Computed properties of Zr2Pt3Al (R-3m)

This crystal was derived from Sc2Pt3Al (R-3m) by replacing Sc by Zr.

r2SCAN: meta-GGA DFT (our DFT code), gave the structure
HSE06: hybrid DFT (our DFT code), relaxed for itself

Computing times, on virtual CPUs of a shared AMD EPYC server
Method | k-points | One run
r2SCAN (our DFT code) | 9×9×9 | 67 s on 1 CPU
r2SCAN+D3(BJ) (our DFT code) | 9×9×9 | 48 s on 1 CPU
rMS-RPBEl (VASP) | 9×9×9 | not given
HSE06 (our DFT code) | 7×7×7 | 52 s on 4 CPUs
HSE12s+SOC (our DFT code) | 7×7×7 | 2.7 min on 16 CPUs
One run is the wall time to compute the 6-atom cell from scratch, at fixed geometry with those k-points, plus any analysis of its bands, orbitals and charges, which differs between methods.

The plasma energy is the unscreened one, from the bands' slopes on the Fermi surface, which was sampled on a fine grid of its own, and not on the k-mesh. It is not the plasmon's energy, which is shifted by transitions between bands. Among metals that have been measured, Drude fits to optical data mostly come within 10% of such values for simple and noble metals. They are up to about 40% lower for transition metals and their compounds, and lower still for strongly correlated ones. The mean over directions is a root mean square. Spin-orbit coupling can matter with Pt: in tests on metals with 5d elements, it lowered the plasma energy by 5% typically and 17% at most. The product ρλ of resistivity and mean free path follows from the Fermi surface alone, which was sampled on a fine grid of its own, and not on the k-mesh. It assumes one mean free path λ for all electrons, and gives neither ρ nor λ by itself. The smaller it is, the less resistivity a thin film's or wire's surfaces add. As a guide to real films it is rough: among metals that have been measured, fits to resistivity against thickness match it for some, and are larger for most, at times tenfold. The mean over directions is a harmonic one. Spin-orbit coupling can matter with Pt: in tests on W and Pt, it raised ρλ by 10 to 25%. HSE06 tends to make a metal's bands too wide and its moments too large, so a GGA is often nearer to measurement.

Trigonal, R-3m (No. 166, hexagonal axes), with a = 5.358 Å, c = 12.358 Å
Al 3a (0, 0, 0)
Zr 6c (0, 0, 0.3734)
Pt 9d (0, 1/2, 1/2)

At 0 K, PBEsol in our DFT code finds an imaginary vibration in a supercell of 48 atoms, which may only come from too few k-points.

Property | Method and value
Formation energy (eV/atom) | r2SCAN gives −1.046, HSE06 gives −1.114
Volume per atom (Å³) | r2SCAN gives 17.07, HSE06 gives 16.95
Drude plasma energy (mean over directions), in eV | r2SCAN gives 3.39
Resistivity times mean free path, ρλ (mean over directions), in 10⁻¹⁶ Ω m² | r2SCAN gives 13.2

It has no band gap in r2SCAN, and the states at the Fermi level are mainly Zr d. It has none in HSE06 or HSE12s+SOC either.